Relaxed structures: In2GaAlN4

In In2GaAlN4, every N atom was replaced by P, As or Sb. Each began in the structure of In2GaAlN4, and the atoms and the lattice relaxed within its symmetry.

In2GaAlN4 (P3m1), relaxed in PBE (Quantum ESPRESSO):
{"group": "P3m1", "cell": {"a": 3.372, "c": 11.053}, "sites": [["Al", "1a", 0, 0, 0.4908], ["Ga", "1b", "1/3", "2/3", 0.2642], ["In", "1a", 0, 0, 0.0105], ["In", "1b", "1/3", "2/3", 0.7374], ["N", "1a", 0, 0, 0.2098], ["N", "1a", 0, 0, 0.6611], ["N", "1b", "1/3", "2/3", 0.4426], ["N", "1b", "1/3", "2/3", 0.9337]]}

In2GaAlN4 (P3m1), relaxed in LAK (VASP):
{"group": "P3m1", "cell": {"a": 3.375, "c": 11.045}, "sites": [["Al", "1a", 0, 0, 0.4917], ["Ga", "1b", "1/3", "2/3", 0.2646], ["In", "1a", 0, 0, 0.01], ["In", "1b", "1/3", "2/3", 0.7367], ["N", "1a", 0, 0, 0.2096], ["N", "1a", 0, 0, 0.6609], ["N", "1b", "1/3", "2/3", 0.443], ["N", "1b", "1/3", "2/3", 0.9335]]}

In2GaAlP4 (P3m1), relaxed in PBE (Quantum ESPRESSO):
{"group": "P3m1", "cell": {"a": 4.043, "c": 13.351}, "sites": [["Al", "1a", 0, 0, 0.4928], ["Ga", "1b", "1/3", "2/3", 0.2583], ["In", "1a", 0, 0, 0.0081], ["In", "1b", "1/3", "2/3", 0.7437], ["P", "1a", 0, 0, 0.2016], ["P", "1a", 0, 0, 0.6712], ["P", "1b", "1/3", "2/3", 0.4385], ["P", "1b", "1/3", "2/3", 0.9359]]}

In2GaAlP4 (P3m1), relaxed in PBEsol (VASP):
{"group": "P3m1", "cell": {"a": 3.993, "c": 13.189}, "sites": [["Al", "1a", 0, 0, 0.4926], ["Ga", "1b", "1/3", "2/3", 0.2576], ["In", "1a", 0, 0, 0.0083], ["In", "1b", "1/3", "2/3", 0.7444], ["P", "1a", 0, 0, 0.2014], ["P", "1a", 0, 0, 0.6719], ["P", "1b", "1/3", "2/3", 0.4376], ["P", "1b", "1/3", "2/3", 0.9361]]}

In2GaAlP4 (P3m1), relaxed in LAK (VASP):
{"group": "P3m1", "cell": {"a": 4.05, "c": 13.381}, "sites": [["Al", "1a", 0, 0, 0.4935], ["Ga", "1b", "1/3", "2/3", 0.2586], ["In", "1a", 0, 0, 0.0079], ["In", "1b", "1/3", "2/3", 0.7431], ["P", "1a", 0, 0, 0.2015], ["P", "1a", 0, 0, 0.6709], ["P", "1b", "1/3", "2/3", 0.4388], ["P", "1b", "1/3", "2/3", 0.9357]]}

In2GaAlAs4 (P3m1), relaxed in PBE (Quantum ESPRESSO):
{"group": "P3m1", "cell": {"a": 4.205, "c": 13.894}, "sites": [["Al", "1a", 0, 0, 0.4932], ["As", "1a", 0, 0, 0.2008], ["As", "1a", 0, 0, 0.672], ["As", "1b", "1/3", "2/3", 0.4386], ["As", "1b", "1/3", "2/3", 0.9358], ["Ga", "1b", "1/3", "2/3", 0.2578], ["In", "1a", 0, 0, 0.0078], ["In", "1b", "1/3", "2/3", 0.744]]}

In2GaAlAs4 (P3m1), relaxed in LAK (VASP):
{"group": "P3m1", "cell": {"a": 4.215, "c": 13.935}, "sites": [["Al", "1a", 0, 0, 0.494], ["As", "1a", 0, 0, 0.2005], ["As", "1a", 0, 0, 0.672], ["As", "1b", "1/3", "2/3", 0.4386], ["As", "1b", "1/3", "2/3", 0.9358], ["Ga", "1b", "1/3", "2/3", 0.2578], ["In", "1a", 0, 0, 0.0075], ["In", "1b", "1/3", "2/3", 0.7437]]}

In2GaAlSb4 (P3m1), relaxed in PBE (Quantum ESPRESSO):
{"group": "P3m1", "cell": {"a": 4.53, "c": 14.967}, "sites": [["Al", "1a", 0, 0, 0.4938], ["Ga", "1b", "1/3", "2/3", 0.2561], ["In", "1a", 0, 0, 0.0072], ["In", "1b", "1/3", "2/3", 0.7453], ["Sb", "1a", 0, 0, 0.1993], ["Sb", "1a", 0, 0, 0.6743], ["Sb", "1b", "1/3", "2/3", 0.4376], ["Sb", "1b", "1/3", "2/3", 0.9364]]}

In2GaAlSb4 (P3m1), relaxed in PBEsol (VASP):
{"group": "P3m1", "cell": {"a": 4.461, "c": 14.733}, "sites": [["Al", "1a", 0, 0, 0.4936], ["Ga", "1b", "1/3", "2/3", 0.2553], ["In", "1a", 0, 0, 0.0073], ["In", "1b", "1/3", "2/3", 0.7461], ["Sb", "1a", 0, 0, 0.199], ["Sb", "1a", 0, 0, 0.6752], ["Sb", "1b", "1/3", "2/3", 0.4367], ["Sb", "1b", "1/3", "2/3", 0.9368]]}
